Relaxed structures: CrCo5As

One point defect at a time was put into CrCo5As: Cr vacancy; As-on-Co antisite (12-fold site); Cr-on-As antisite. The perfect cell has 28 atoms. Its lattice was held, and the atoms relaxed.

CrCo5As (P4/mmm), spin-polarized, relaxed in PBEsol:
{"group": "P4/mmm", "cell": {"a": 3.541, "c": 6.254}, "sites": [["As", "1d", 0.5, 0.5, 0.5], ["Co", "1c", 0.5, 0.5, 0], ["Co", "4i", 0, 0.5, 0.2608], ["Cr", "1a", 0, 0, 0]]}

A neutral Cr vacancy in CrCo5As (P4/mmm), 28-atom cell, spin-polarized, relaxed in PBEsol (doubtful):
{"group": "I4/mmm", "cell": {"a": 7.083, "c": 12.507}, "sites": [["As", "8f", 0.25, 0.25, 0.25], ["Co", "8h", 0.2475, 0.2475, 0.5], ["Co", "16n", 0, 0.2425, 0.1245], ["Co", "16n", 0, 0.2518, 0.3679], ["Cr", "2b", 0, 0, 0.5], ["Cr", "4c", 0, 0.5, 0]]}

A neutral Cr vacancy in CrCo5As (P4/mmm), 28-atom cell, spin-polarized, relaxed in r2SCAN (doubtful):
{"group": "I4/mmm", "cell": {"a": 7.271, "c": 12.375}, "sites": [["As", "8f", 0.25, 0.25, 0.25], ["Co", "8h", 0.248, 0.248, 0.5], ["Co", "16n", 0, 0.236, 0.1234], ["Co", "16n", 0, 0.2527, 0.3647], ["Cr", "2b", 0, 0, 0.5], ["Cr", "4c", 0, 0.5, 0]]}

A neutral As-on-Co antisite (12-fold site) in CrCo5As (P4/mmm), 28-atom cell, spin-polarized, relaxed in PBEsol:
{"group": "I4/mmm", "cell": {"a": 7.083, "c": 12.507}, "sites": [["As", "2b", 0, 0, 0.5], ["As", "4d", 0, 0.5, 0.25], ["As", "4e", 0, 0, 0.2495], ["Co", "2a", 0, 0, 0], ["Co", "4c", 0, 0.5, 0], ["Co", "16n", 0, 0.2501, 0.1317], ["Co", "16n", 0, 0.251, 0.3702], ["Cr", "8h", 0.2403, 0.2403, 0]]}

A neutral As-on-Co antisite (12-fold site) in CrCo5As (P4/mmm), 28-atom cell, spin-polarized, relaxed in r2SCAN (doubtful):
{"group": "I4/mmm", "cell": {"a": 7.271, "c": 12.375}, "sites": [["As", "2b", 0, 0, 0.5], ["As", "4d", 0, 0.5, 0.25], ["As", "4e", 0, 0, 0.2515], ["Co", "2a", 0, 0, 0], ["Co", "4c", 0, 0.5, 0], ["Co", "16n", 0, 0.2485, 0.1357], ["Co", "16n", 0, 0.2516, 0.3691], ["Cr", "8h", 0.2395, 0.2395, 0]]}

A neutral Cr-on-As antisite in CrCo5As (P4/mmm), 28-atom cell, spin-polarized, relaxed in PBEsol:
{"group": "I4/mmm", "cell": {"a": 7.083, "c": 12.507}, "sites": [["As", "2a", 0, 0, 0], ["As", "4c", 0, 0.5, 0], ["Co", "4d", 0, 0.5, 0.25], ["Co", "4e", 0, 0, 0.2511], ["Co", "16n", 0, 0.2485, 0.3832], ["Co", "16n", 0, 0.2503, 0.1194], ["Cr", "2b", 0, 0, 0.5], ["Cr", "8f", 0.25, 0.25, 0.25]]}

A neutral Cr-on-As antisite in CrCo5As (P4/mmm), 28-atom cell, spin-polarized, relaxed in r2SCAN (doubtful):
{"group": "I4/mmm", "cell": {"a": 7.271, "c": 12.375}, "sites": [["As", "2a", 0, 0, 0], ["As", "4c", 0, 0.5, 0], ["Co", "4d", 0, 0.5, 0.25], ["Co", "4e", 0, 0, 0.2539], ["Co", "16n", 0, 0.2499, 0.1177], ["Co", "16n", 0, 0.2509, 0.3839], ["Cr", "2b", 0, 0, 0.5], ["Cr", "8f", 0.25, 0.25, 0.25]]}
